Relaxed structures: Ir5Pt

Films of Ir5Pt with (110) faces were cut to different thicknesses. Each has the bulk's composition, and bare surfaces. Indices refer to the conventional cell of the ordered crystal (P4/mmm). On the cubic axes of the simpler crystal in which Ir and Pt aren't told apart, (110) is of the type {100}. The in-plane lattice was held at the bulk's, and all atoms relaxed.

Ir5Pt (P4/mmm), relaxed in r2SCAN+SOC:
{"group": "P4/mmm", "cell": {"a": 2.727, "c": 11.623}, "sites": [["Ir", "1a", 0, 0, 0], ["Ir", "2g", 0, 0, 0.3272], ["Ir", "2h", 0.5, 0.5, 0.1662], ["Pt", "1d", 0.5, 0.5, 0.5]]}

The (110) surface of Ir5Pt (P4/mmm), 3.8 Å film, relaxed in r2SCAN:
12
Lattice="11.6192 0 0 0 3.8547 0 0 0 14.9199" pbc="T T F"
Pt 5.81 0 6.498
Ir 1.938 0 6.616
Ir 9.681 0 6.616
Ir 0 1.927 6.596
Ir 3.857 1.927 6.601
Ir 7.763 1.927 6.601
Ir 0 0 8.324
Ir 3.857 0 8.319
Ir 7.763 0 8.319
Ir 1.938 1.927 8.304
Ir 9.681 1.927 8.304
Pt 5.81 1.927 8.422

The (110) surface of Ir5Pt (P4/mmm), 3.8 Å film, relaxed in PBEsol:
12
Lattice="11.5712 0 0 0 3.8398 0 0 0 14.9199" pbc="T T F"
Pt 5.786 0 6.508
Ir 1.93 0 6.613
Ir 9.641 0 6.613
Ir 0 1.92 6.598
Ir 3.84 1.92 6.6
Ir 7.731 1.92 6.6
Ir 0 0 8.322
Ir 3.84 0 8.32
Ir 7.731 0 8.32
Ir 1.93 1.92 8.307
Ir 9.641 1.92 8.307
Pt 5.786 1.92 8.412

The (110) surface of Ir5Pt (P4/mmm), 3.8 Å film, relaxed in r2SCAN+SOC:
12
Lattice="11.6227 0 0 0 3.8567 0 0 0 14.9199" pbc="T T F"
Pt 5.811 0 6.484
Ir 1.941 0 6.613
Ir 9.681 0 6.613
Ir 0 1.928 6.598
Ir 3.867 1.928 6.608
Ir 7.756 1.928 6.608
Ir 0 0 8.322
Ir 3.867 0 8.312
Ir 7.756 0 8.312
Ir 1.941 1.928 8.307
Ir 9.681 1.928 8.307
Pt 5.811 1.928 8.436

The (110) surface of Ir5Pt (P4/mmm), 5.8 Å film, relaxed in r2SCAN:
18
Lattice="11.6192 0 0 0 3.8547 0 0 0 16.8398" pbc="T T F"
Pt 5.81 0 6.511
Ir 1.936 0 6.603
Ir 9.683 0 6.603
Ir 0 1.927 6.598
Ir 3.821 1.927 6.583
Ir 7.798 1.927 6.583
Ir 0 0 8.42
Ir 3.835 0 8.42
Ir 7.785 0 8.42
Ir 1.92 1.927 8.42
Pt 5.81 1.927 8.42
Ir 9.699 1.927 8.42
Ir 1.936 0 10.237
Ir 9.683 0 10.237
Ir 0 1.927 10.242
Pt 5.81 0 10.329
Ir 3.821 1.927 10.257
Ir 7.798 1.927 10.257

The (110) surface of Ir5Pt (P4/mmm), 5.8 Å film, relaxed in PBEsol:
18
Lattice="11.5712 0 0 0 3.8398 0 0 0 16.8398" pbc="T T F"
Pt 5.786 0 6.521
Ir 1.927 0 6.605
Ir 9.644 0 6.605
Ir 0 1.92 6.601
Ir 3.81 1.92 6.586
Ir 7.761 1.92 6.586
Ir 0 0 8.42
Ir 3.82 0 8.42
Ir 7.751 0 8.42
Ir 1.914 1.92 8.42
Pt 5.786 1.92 8.42
Ir 9.657 1.92 8.42
Ir 1.927 0 10.235
Ir 9.644 0 10.235
Ir 0 1.92 10.239
Pt 5.786 0 10.318
Ir 3.81 1.92 10.253
Ir 7.761 1.92 10.253

The (110) surface of Ir5Pt (P4/mmm), 5.8 Å film, relaxed in r2SCAN+SOC:
18
Lattice="11.6227 0 0 0 3.8567 0 0 0 16.8398" pbc="T T F"
Pt 5.811 0 6.517
Ir 1.934 0 6.597
Ir 9.689 0 6.597
Ir 0 1.928 6.588
Ir 3.822 1.928 6.579
Ir 7.8 1.928 6.579
Ir 0 0 8.42
Ir 3.831 0 8.42
Ir 7.791 0 8.42
Ir 1.922 1.928 8.42
Pt 5.811 1.928 8.42
Ir 9.701 1.928 8.42
Ir 1.934 0 10.243
Ir 9.689 0 10.243
Pt 5.811 0 10.322
Ir 0 1.928 10.251
Ir 3.822 1.928 10.261
Ir 7.8 1.928 10.261

The (110) surface of Ir5Pt (P4/mmm), 7.7 Å film, relaxed in r2SCAN+SOC:
24
Lattice="11.6227 0 0 0 3.8567 0 0 0 18.7597" pbc="T T F"
Pt 5.811 0 6.499
Ir 1.925 0 6.586
Ir 9.698 0 6.586
Ir 0 1.928 6.586
Ir 3.827 1.928 6.559
Ir 7.796 1.928 6.559
Ir 0 0 8.41
Ir 3.811 0 8.389
Ir 7.811 0 8.389
Ir 1.936 1.928 8.396
Pt 5.811 1.928 8.415
Ir 9.687 1.928 8.396
Pt 5.811 0 10.344
Ir 0 1.928 10.35
Ir 1.936 0 10.364
Ir 9.687 0 10.364
Ir 3.811 1.928 10.371
Ir 7.811 1.928 10.371
Ir 0 0 12.173
Ir 3.827 0 12.201
Ir 7.796 0 12.201
Ir 1.925 1.928 12.174
Ir 9.698 1.928 12.174
Pt 5.811 1.928 12.261
